Relaxed structures: TaWAs2Cl2

Hydrostatic pressure was applied to TaWAs2Cl2. The atoms and the lattice relaxed at each pressure.

TaWAs2Cl2 (P-6m2), at 2 GPa, relaxed in PBE+D3(BJ):
{"group": "P-6m2", "cell": {"a": 3.002, "c": 13.67}, "sites": [["As", "2i", "2/3", "1/3", 0.3479], ["Cl", "2g", 0, 0, 0.1343], ["Ta", "1b", 0, 0, 0.5], ["W", "1e", "2/3", "1/3", 0]]}

TaWAs2Cl2 (P-6m2), at 4 GPa, relaxed in PBE+D3(BJ):
{"group": "P-6m2", "cell": {"a": 2.986, "c": 13.466}, "sites": [["As", "2i", "2/3", "1/3", 0.3457], ["Cl", "2g", 0, 0, 0.1362], ["Ta", "1b", 0, 0, 0.5], ["W", "1e", "2/3", "1/3", 0]]}

TaWAs2Cl2 (P-6m2), at 6 GPa, relaxed in PBE+D3(BJ):
{"group": "P-6m2", "cell": {"a": 2.971, "c": 13.308}, "sites": [["As", "2i", "2/3", "1/3", 0.3441], ["Cl", "2g", 0, 0, 0.1377], ["Ta", "1b", 0, 0, 0.5], ["W", "1e", "2/3", "1/3", 0]]}

TaWAs2Cl2 (P-6m2), at 8 GPa, relaxed in PBE+D3(BJ):
{"group": "P-6m2", "cell": {"a": 2.957, "c": 13.177}, "sites": [["As", "2i", "2/3", "1/3", 0.3428], ["Cl", "2g", 0, 0, 0.1389], ["Ta", "1b", 0, 0, 0.5], ["W", "1e", "2/3", "1/3", 0]]}
